Relaxed structures: Al2SbAs

In Al2SbAs, one Al atom in 16 was replaced by In, Sn or Pb. All runs used one cell of 32 atoms, in which the atoms and the lattice relaxed.

In substituting for Al in Al2SbAs (P-4m2), 1 in 16, relaxed in PBE (VASP):
{"group": "Fmm2", "cell": {"a": 16.975, "b": 16.995, "c": 12.029}, "sites": [["Al", "4a", 0, 0, 0.4907], ["Al", "8b", 0.25, 0.25, 0.4907], ["Al", "8c", 0, 0.2479, 0.4899], ["Al", "8d", 0.2482, 0, 0.4904], ["Al", "16e", 0.1257, 0.1263, 0.7575], ["Al", "16e", 0.1258, 0.1259, 0.2611], ["As", "8c", 0, 0.1239, 0.3748], ["As", "8c", 0, 0.1317, 0.8686], ["As", "16e", 0.2495, 0.1254, 0.8758], ["In", "4a", 0, 0, 0.9924], ["Sb", "8d", 0.1241, 0, 0.6256], ["Sb", "8d", 0.1316, 0, 0.1316], ["Sb", "16e", 0.1252, 0.2492, 0.1239]]}

Sn substituting for Al in Al2SbAs (P-4m2), 1 in 16, relaxed in PBE (VASP):
{"group": "Fmm2", "cell": {"a": 16.926, "b": 17.187, "c": 12.011}, "sites": [["Al", "4a", 0, 0, 0.4908], ["Al", "8b", 0.25, 0.25, 0.4895], ["Al", "8c", 0, 0.2447, 0.4903], ["Al", "8d", 0.248, 0, 0.4898], ["Al", "16e", 0.1251, 0.1264, 0.2611], ["Al", "16e", 0.1265, 0.127, 0.7573], ["As", "8c", 0, 0.1224, 0.3756], ["As", "8c", 0, 0.1376, 0.8676], ["As", "16e", 0.25, 0.1252, 0.3765], ["Sb", "8d", 0.1241, 0, 0.6277], ["Sb", "8d", 0.1316, 0, 0.1332], ["Sb", "16e", 0.1255, 0.2492, 0.1243], ["Sn", "4a", 0, 0, 0.9855]]}

Pb substituting for Al in Al2SbAs (P-4m2), 1 in 16, relaxed in PBE (VASP):
{"group": "Fmm2", "cell": {"a": 16.973, "b": 17.16, "c": 12.058}, "sites": [["Al", "4a", 0, 0, 0.4913], ["Al", "8b", 0.25, 0.25, 0.49], ["Al", "8c", 0, 0.2444, 0.4901], ["Al", "8d", 0.2477, 0, 0.4908], ["Al", "16e", 0.1258, 0.1265, 0.2623], ["Al", "16e", 0.1267, 0.1278, 0.7563], ["As", "8c", 0, 0.122, 0.3755], ["As", "8c", 0, 0.1413, 0.8625], ["As", "16e", 0.2495, 0.1255, 0.877], ["Pb", "4a", 0, 0, 0.9859], ["Sb", "8d", 0.1236, 0, 0.6276], ["Sb", "8d", 0.1348, 0, 0.1369], ["Sb", "16e", 0.1256, 0.2484, 0.1234]]}
